Crystal record: Zr2SSeTe2 (Pm)

This crystal was built from Hf2SSeTe2 (Pm; itself made from HfSTe by substitution) by replacing Hf by Zr.

How was it computed?
Structure relaxed by r2SCAN+D3(BJ) in a DFT program. Relaxed separately: the hybrid HSE06+D3(BJ) and rVV10.

Computing times, on virtual CPUs of a shared AMD EPYC server
Method | k-points | One run
r2SCAN+D3(BJ) | 5×9×5 | 85 s on 1 CPU
rVV10 | 5×9×5 | 52 s on 1 CPU
r2SCAN+rVV10 | 5×9×5 | 65 s on 1 CPU
HSE06+D3(BJ) | 5×9×5 | 88 s on 4 CPUs
One run is the wall time to compute the 6-atom cell from scratch, at fixed geometry with those k-points, plus any analysis of its bands, orbitals and charges, which differs between methods.

The formation energy's elemental references include the S8 molecule. HSE06+D3(BJ): In tests on layered crystals, this functional made a layer's own lattice about 1% too small, and put the layers about 3% too close. HSE06+D3(BJ) tends to make a metal's bands too wide and its moments too large, so a GGA is often nearer to measurement. The density of states is a broadened average over interpolated bands, and can be 20% or more from the value at the Fermi level itself.

Where are the atoms?
The crystal is monoclinic (Pm). Its primitive cell in JSON:
{"lattice_angstrom": [[6.4323, 0.0, -0.0085], [0.0, 3.858, 0.0], [-0.0086, 0.0, 6.6736]], "species": ["S", "Se", "Te", "Te", "Zr", "Zr"], "fractional": [[0.2268, 0.0, 0.3342], [0.2536, 0.5, 0.8334], [0.7366, 0.0, 0.9998], [0.7315, 0.5, 0.4991], [0.0279, 0.5, 0.1704], [0.0237, 0.0, 0.6631]]}

What is known of its stability?
At 0 K, r2SCAN+D3(BJ) finds no imaginary vibration at the zone centre.

What does the calculation predict?
Property | r2SCAN+D3(BJ) | HSE06+D3(BJ) | rVV10
Formation energy (eV/atom) | −1.390 | −1.369 | −1.173
Volume per atom (Å³) | 27.60 | 25.39 | 28.06
Bulk modulus (GPa) | n/a | n/a | 31
Density of states at E_F (states/eV per atom) | 0.11 | 0.09 | 0.21
Shear modulus (GPa) | n/a | n/a | 19
Highest phonon at Γ (cm⁻¹) | 288 | n/a | 274

It has no band gap in r2SCAN+D3(BJ), and the states at the Fermi level are mainly Zr d. It has none in HSE06+D3(BJ) either.